Relaxed structures: GaAl4P5

In GaAl4P5, one Al atom in 12 (site 1 of 4) was replaced by Cd or In. All runs used one cell of 30 atoms, in which the atoms and the lattice relaxed.

Cd substituting for Al (site 1 of 4) in GaAl4P5 (Cm), 1 in 12, relaxed in PBE (Quantum ESPRESSO):
30
Lattice="5.8581 -3.3831 -0.0003 -5.8581 -3.3831 -0.0003 0 2.254 -16.0001" pbc="T T T"
Cd 0 -4.513 -15.965
Al -1.952 -1.13 -15.995
Al 1.952 -1.13 -15.995
P -1.952 -1.128 -13.592
P 1.952 -1.128 -13.592
P 0 -4.512 -13.433
Al -3.9 -2.258 -12.767
Al 0 -2.251 -12.766
Al 3.9 -2.258 -12.767
P -3.891 -2.262 -10.371
P 3.891 -2.262 -10.371
P 0 -2.243 -10.371
Al -1.946 -3.388 -9.589
Al 1.946 -3.388 -9.589
Al 0 0.008 -9.6
P -1.95 -3.386 -7.197
P 1.95 -3.386 -7.197
P 0 0.003 -7.213
Al 0 -4.518 -6.416
Al -1.947 -1.126 -6.424
Al 1.947 -1.126 -6.424
P 0 -4.531 -4.036
P -1.936 -1.119 -4.041
P 1.936 -1.119 -4.041
Ga 0 -2.279 -3.223
Ga -3.884 -2.245 -3.223
Ga 3.884 -2.245 -3.223
P 0 -2.375 -0.863
P -3.8 -2.194 -0.863
P 3.8 -2.194 -0.863

In substituting for Al (site 1 of 4) in GaAl4P5 (Cm), 1 in 12, relaxed in PBE (Quantum ESPRESSO):
30
Lattice="5.8688 -3.3883 -0.0001 -5.8688 -3.3883 -0.0001 0 2.2586 -15.972" pbc="T T T"
In 0 -4.518 -15.964
P -1.956 -1.13 -13.572
P 1.956 -1.13 -13.572
P 0 -4.519 -13.42
Al -3.894 -2.269 -12.741
Al 3.894 -2.269 -12.741
Al 0 -2.24 -12.741
P -3.902 -2.264 -10.355
P 3.902 -2.264 -10.355
P 0 -2.25 -10.355
Al -1.952 -3.391 -9.567
Al 1.952 -3.391 -9.567
Al 0 0.005 -9.577
P -1.954 -3.39 -7.181
P 1.954 -3.39 -7.181
P 0 0.003 -7.195
Al 0 -4.524 -6.399
Al -1.951 -1.127 -6.406
Al 1.951 -1.127 -6.406
P 0 -4.532 -4.021
P -1.944 -1.123 -4.025
P 1.944 -1.123 -4.025
Ga 0 -2.278 -3.232
Ga -3.895 -2.25 -3.231
Ga 3.895 -2.25 -3.231
P 0 -2.383 -0.85
P -3.804 -2.197 -0.849
P 3.804 -2.197 -0.849
Al -1.956 -3.388 -0.003
Al 1.956 -3.388 -0.003
